Crystal record: V6Mn7Ga13 (R-3m)

The starting structure is that of MnGa (R-3m), with the Mn on one of its sites replaced by V.

Method
VASP relaxed the atoms and the lattice in PBE, with PBE PAW potentials (V_pv, Mn_pv, Ga_d), a 520 eV cutoff, Gaussian smearing of 0.1 eV and 4×4×4 k-points along the computed cell's own vectors. The spins are collinear and spin–orbit coupling is left out, so no moment has an orbital part. An atom's moment is the part within a sphere round it, so the atoms' moments needn't add up to the cell's. In a test, such moments on V to Ni lay typically 0.2 to 0.4 μB from measured ordered moments.

Computing times, on virtual CPUs of a shared Intel Xeon server
Method | k-points | Work | Runs | Total CPU time
PBE (VASP) | 4×4×4 | 1 cell of 26 atoms, relaxed | 5 | 33 h
A total includes any relaxation, mostly from another method's geometry, and further runs for band edges, spin states, other properties or references, whose cells and meshes can differ.

The PBE formation energy is against the pure elements, each relaxed by the same method, and has no fitted corrections. In a test on known compounds, such values lay typically 0.05 eV per atom from measured enthalpies, and over 0.18 in one case of ten. It doesn't show whether the crystal is stable against other compounds.

Structure
The crystal is trigonal (R-3m). Its 26-atom cell in extended XYZ format, in Å:
26
Lattice="6.3454 3.6635 2.6186 -6.3454 3.6635 2.6186 0 -7.327 2.6186" pbc="T T T"
V 1.353 -0.781 5.877
V 0 1.562 5.877
V -1.353 0.781 1.979
V 0 -1.562 1.979
V -1.353 -0.781 5.877
V 1.353 0.781 1.979
Mn 0 -4.815 3.298
Mn 4.17 -2.408 4.557
Mn 4.17 2.408 3.298
Mn -4.17 -2.408 4.557
Mn -4.17 2.408 3.298
Mn 0 4.815 4.557
Mn 0 0 3.928
Ga 2.25 -1.299 3.367
Ga -4.902 0 3.928
Ga -2.451 -4.245 3.928
Ga 4.902 0 3.928
Ga 0 2.598 3.367
Ga -2.25 1.299 4.489
Ga -2.451 4.245 3.928
Ga -2.25 -1.299 3.367
Ga 2.451 -4.245 3.928
Ga 0 -2.598 4.489
Ga 2.25 1.299 4.489
Ga 0 0 0
Ga 2.451 4.245 3.928

Spin moments in μB, in the same order of atoms:
PBE: −0.56 −0.56 −0.56 −0.56 −0.56 −0.56 1.64 1.64 1.64 1.64 1.64 1.64 −0.08 −0.04 −0.06 −0.06 −0.06 −0.04 −0.04 −0.06 −0.04 −0.06 −0.04 −0.04 −0.01 −0.06

Results
Net spin moment of the 26-atom cell: PBE gives 5.33 μB
Formation energy: PBE gives −0.143 eV/atom
Volume: PBE gives 14.05 Å³ per atom

In PBE the state given has antiparallel spins that don't cancel, and no gap or one of under 0.1 eV. Its spins started with sizes of 2.5 μB on V and 4 μB on Mn. The crystal was first relaxed from a start with parallel spins, and two other patterns of signs were then tried at that geometry. Both ended with much the same moments as the first. An order that wasn't tried may lie lower. The relaxation kept the symmetry of the atoms and their starting spins. Any distortions of under 0.02 Å were then averaged out.